Relaxed structures: ScBO3

The amount of N in ScBO3 was varied, by putting it in place of one O atom in cells of 20 and 10 atoms. In each cell the atoms and the lattice relaxed.

N substituting for O in ScBO3 (R-3c), 8.33% N, spin-polarized, relaxed in PBE (Quantum ESPRESSO):
20
Lattice="3.0602 2.8465 2.413 -0.021 0.003 -4.8028 -6.0105 8.5436 2.3702" pbc="T T T"
B -3.443 5.651 -2.459
Sc -0.739 2.849 -2.386
N -2.527 6.503 -1.737
O 1.159 2.859 -1.376
O 0.431 5.68 -0.982
O -1.749 3.647 -0.68
O -4.982 7.752 -0.742
O -3.243 9.412 -0.724
Sc 0.009 0.023 -0.001
B 1.164 2.858 0.011
Sc -1.464 5.662 0.001
B -4.116 8.579 -0.038
O 0.286 2.036 0.703
O 2.044 3.676 0.705
O -1.287 7.716 0.662
O -3.38 5.627 0.955
O -4.125 8.575 1.346
O -0.46 4.871 1.748
B 0.435 5.682 2.433
Sc -2.241 8.576 2.375

N substituting for O in ScBO3 (R-3c), 16.7% N, spin-polarized, relaxed in PBE (Quantum ESPRESSO):
10
Lattice="3.0803 2.8651 2.4288 -3.0388 -2.8704 2.3824 4.5298 -2.866 -2.364" pbc="T T T"
B 2.609 -2.905 -0.005
Sc 0.031 -0.011 0.01
O 1.708 -3.693 0.702
N 3.525 -2.052 0.717
O 5.724 -0.057 1.034
O -1.127 -2.856 1.395
O 1.063 -0.803 1.744
O 2.815 0.843 1.746
Sc 0.758 -2.839 2.423
B 1.945 0.017 2.439
